Relaxed structures: Ga4PAsSb2

The P and Sb atoms of Ga4PAsSb2 were arranged in different patterns on the sites that they share. All patterns used one cell of 16 atoms with 6 of these sites, and the atoms and the lattice relaxed.

Ga4PAsSb2 (P1), Cm order with 46% unlike pairs, relaxed in PBE (VASP):
16
Lattice="-6.9599 2.0962 -0.0037 -0.0009 8.3817 0.0003 1.2659 -4.1912 -7.1496" pbc="T T T"
Sb -5.058 0 -5.838
Sb -5.059 4.191 -5.837
Ga -2.402 0.001 -5.402
Ga -2.403 4.191 -5.402
As -1.891 2.096 -4.021
As -1.892 6.287 -4.021
Ga 0.554 2.095 -3.596
Ga 0.553 6.286 -3.596
Sb -5.686 2.095 -2.211
Sb -5.686 6.286 -2.211
Ga -3.05 2.096 -1.708
Ga -3.05 6.287 -1.708
P -2.531 4.191 -0.447
P -2.532 8.382 -0.447
Ga -0.183 4.191 -0.026
Ga -0.184 8.381 -0.026

Ga4PAsSb2 (P1), Cm order with 54% unlike pairs, relaxed in PBE (VASP):
16
Lattice="-6.9242 2.0926 0.0008 -0.0008 8.3679 0.0004 1.264 -4.1844 -7.1515" pbc="T T T"
Sb -5.006 0 -5.78
Sb -5.006 4.184 -5.78
Ga -2.402 0 -5.236
Ga -2.402 4.184 -5.236
As -1.876 2.091 -3.942
As -1.877 6.275 -3.942
Ga 0.575 2.092 -3.437
Ga 0.575 6.276 -3.436
P -5.691 2.092 -2.289
P -5.692 6.276 -2.289
Ga -3.316 2.093 -1.896
Ga -3.316 6.277 -1.896
Sb -2.531 4.185 -0.491
Sb -2.531 8.369 -0.491
Ga -6.806 2.093 -0.167
Ga -6.806 6.277 -0.167

Ga4PAsSb2 (P1), P1 order with 54% unlike pairs, relaxed in PBE (VASP):
16
Lattice="-6.9227 2.0925 0.0016 0.0025 8.3784 -0.0053 1.2645 -4.1844 -7.1401" pbc="T T T"
Ga -5.565 6.13 -7.04
Sb -5.022 0.008 -5.758
P -5.012 4.178 -5.756
Ga -2.648 4.207 -5.303
Ga -2.418 -0.003 -5.228
As -1.838 2.152 -4.061
As -1.942 6.242 -3.997
Ga 0.63 2.219 -3.637
Ga 0.517 6.148 -3.5
Sb -5.651 2.085 -2.258
P -5.706 6.288 -2.273
Ga -3.012 2.088 -1.883
Ga -3.326 6.304 -1.928
Sb -2.492 4.25 -0.472
Sb -2.523 8.331 -0.435
Ga -6.789 6.419 -0.058
